Co2Ag2CuIr (C2/m)

This crystal was derived from CoAgCu (P2/m; itself made from Cu by substitution) by replacing 50% of the Cu by Ru in an ordered pattern, then replacing Ru by Ir.

The geometry is from PBEsol (420 eV cutoff) under symmetry constraints. Single-point runs followed with the hybrid HSE06. Values from the machine-learned potential PET-OMat-S follow a separate relaxation.

Computing times, on virtual CPUs of a shared AMD EPYC server
Method | k-points | One run
PBEsol | 7×7×7 | 2.1 min on 2 CPUs
r2SCAN | 7×7×7 | 2.2 min on 2 CPUs
HSE06 | 7×7×7 | 5.4 min on 16 CPUs
HSEsol | 7×7×7 | 4.1 min on 16 CPUs
PET-OMat-S | n/a | under 1 s on 1 CPU
PBEsol+DMFT (w2dynamics) | 8×8×8 | not given
One run is the wall time to compute the 12-atom cell from scratch, at fixed geometry with those k-points, plus any analysis of its bands, orbitals and charges, which differs between methods. DMFT's k-points and times are for primitive cells, which can have fewer atoms, and one run covers its bands and all the iterations of its loop.

HSE06 tends to make a metal's bands too wide and its moments too large, so a GGA is often nearer to measurement. The density of states is a broadened average over interpolated bands, and can be 20% or more from the value at the Fermi level itself. Bulk Co2Ag2CuIr was computed with parallel spins. At its relaxed geometry under PBEsol, the lower of two antiparallel starts ends within 15 meV per magnetic atom, so the true order is left open.

data_Co2Ag2CuIr
_symmetry_space_group_name_H-M 'C2/m'
_symmetry_Int_Tables_number 12
_cell_length_a 9.41
_cell_length_b 5.318
_cell_length_c 7.982
_cell_angle_alpha 90
_cell_angle_beta 125.58
_cell_angle_gamma 90
loop_
_atom_site_label
_atom_site_fract_x
_atom_site_fract_y
_atom_site_fract_z
Co1 0 0.2256 0
Co2 0.7685 0 0.0051
Cu1 0.0762 0 0.3229
Ir1 0.5455 0 0.2757
Ag1 0.3259 0.25 0.3372

Property | PBEsol | HSE06 | PET-OMat-S
Formation energy (eV/atom) | 0.359 | n/a | 0.331
Spin moment per atom (μB) | 0.70 | 0.86 | n/a
Volume per atom (Å³) | 13.54 | n/a | 14.22
Bulk modulus (GPa) | n/a | n/a | 140
Density of states within 0.4 eV of E_F (states/eV per atom) | 0.96 | 0.30 | n/a
Highest phonon at Γ (cm⁻¹) | 261 | n/a | 247

It has no band gap in PBEsol. It has none in HSE06 or HSEsol either. Dynamical mean-field theory (PBEsol+DMFT in w2dynamics; U = 7.3 eV and J = 0.88 eV on Co d) describes the paramagnet at 600 K. Such results depend on U and J. The paramagnet is a metal whose quasiparticles are damped, so its mass enhancement is rough. It has a mass enhancement of 3.1 and unscreened d moments of up to 1.5 μB.

At 0 K, PBEsol finds no imaginary vibration at the zone centre. In PBEsol it is unstable against its elements.